Relaxed structures: InAlN2

A uniaxial stress strained InAlN2 along [010]. Positive strain is tensile. Indices refer to the conventional cell of the ordered crystal (Cm). The atoms and the rest of the lattice relaxed, so that the only stress is the imposed one.

InAlN2 (Cm), -0.75% uniaxial strain along [010], relaxed in PBEsol (VASP):
{"group": "Cm", "cell": {"a": 12.147, "b": 3.282, "c": 5.786, "beta": 117.76}, "sites": [["Al", "2a", 0.0051, 0, 0.341], ["Al", "2a", 0.2449, 0.5, 0.4086], ["In", "2a", 0.2549, 0, 0.9265], ["In", "2a", 0.4931, 0, 0.8249], ["N", "2a", 0.0596, 0, 0.7009], ["N", "2a", 0.0627, 0.5, 0.2466], ["N", "2a", 0.2941, 0, 0.6007], ["N", "2a", 0.3256, 0.5, 0.1906]]}

InAlN2 (Cm), -1.5% uniaxial strain along [010], relaxed in PBEsol (VASP):
{"group": "Cm", "cell": {"a": 12.168, "b": 3.257, "c": 5.801, "beta": 117.78}, "sites": [["Al", "2a", 0.0049, 0, 0.341], ["Al", "2a", 0.2448, 0.5, 0.4083], ["In", "2a", 0.2546, 0, 0.9256], ["In", "2a", 0.4929, 0, 0.8254], ["N", "2a", 0.0598, 0, 0.7001], ["N", "2a", 0.0629, 0.5, 0.2459], ["N", "2a", 0.2944, 0, 0.602], ["N", "2a", 0.3257, 0.5, 0.1916]]}

InAlN2 (Cm), -2.25% uniaxial strain along [010], relaxed in PBEsol (VASP):
{"group": "Cm", "cell": {"a": 12.188, "b": 3.233, "c": 5.815, "beta": 117.8}, "sites": [["Al", "2a", 0.0047, 0, 0.3409], ["Al", "2a", 0.2448, 0.5, 0.408], ["In", "2a", 0.2542, 0, 0.9247], ["In", "2a", 0.4927, 0, 0.8259], ["N", "2a", 0.0599, 0, 0.6993], ["N", "2a", 0.0631, 0.5, 0.2453], ["N", "2a", 0.2947, 0, 0.6033], ["N", "2a", 0.3259, 0.5, 0.1925]]}

InAlN2 (Cm), -2.25% uniaxial strain along [010], other dimensions held, relaxed in PBEsol (VASP):
{"group": "Cm", "cell": {"a": 12.125, "b": 3.233, "c": 5.771, "beta": 117.74}, "sites": [["Al", "2a", 0.005, 0, 0.3407], ["Al", "2a", 0.2446, 0.5, 0.4079], ["In", "2a", 0.2544, 0, 0.9257], ["In", "2a", 0.4924, 0, 0.8252], ["N", "2a", 0.06, 0, 0.7], ["N", "2a", 0.0631, 0.5, 0.2455], ["N", "2a", 0.2942, 0, 0.6022], ["N", "2a", 0.3263, 0.5, 0.1927]]}
